Relaxed structures: Co2Pd2Cu

In Co2Pd2Cu, every Cu atom was replaced by Mn or Fe. Each began in the structure of Co2Pd2Cu, and the atoms and the lattice relaxed within its symmetry.

Co2Pd2Cu (I4mm), spin-polarized, relaxed in r2SCAN (VASP):
{"group": "I4mm", "cell": {"a": 2.659, "c": 18.005}, "sites": [["Co", "2a", 0, 0, 0.0027], ["Co", "2a", 0, 0, 0.5891], ["Cu", "2a", 0, 0, 0.4096], ["Pd", "2a", 0, 0, 0.1909], ["Pd", "2a", 0, 0, 0.8078]]}

Co2Pd2Cu (I4mm), spin-polarized, relaxed in mBEEF (VASP):
{"group": "I4mm", "cell": {"a": 2.643, "c": 18.136}, "sites": [["Co", "2a", 0, 0, 0.0013], ["Co", "2a", 0, 0, 0.5912], ["Cu", "2a", 0, 0, 0.4081], ["Pd", "2a", 0, 0, 0.1919], ["Pd", "2a", 0, 0, 0.8075]]}

Co2Pd2Fe (I4mm), spin-polarized, relaxed in mBEEF (VASP) (doubtful: it relaxed to a cell whose proportions differ from the given one's by over 8%):
{"group": "I4mm", "cell": {"a": 2.791, "c": 16.462}, "sites": [["Co", "2a", 0, 0, 0.5879], ["Co", "2a", 0, 0, 0.9984], ["Fe", "2a", 0, 0, 0.4124], ["Pd", "2a", 0, 0, 0.1892], ["Pd", "2a", 0, 0, 0.8121]]}

Co2Pd2Fe (I4mm), spin-polarized, relaxed in r2SCAN (our DFT code) (doubtful: it relaxed to a cell whose proportions differ from the given one's by over 8%):
{"group": "I4mm", "cell": {"a": 2.793, "c": 16.498}, "sites": [["Co", "2a", 0, 0, 0.0014], ["Co", "2a", 0, 0, 0.5864], ["Fe", "2a", 0, 0, 0.4132], ["Pd", "2a", 0, 0, 0.188], ["Pd", "2a", 0, 0, 0.8109]]}
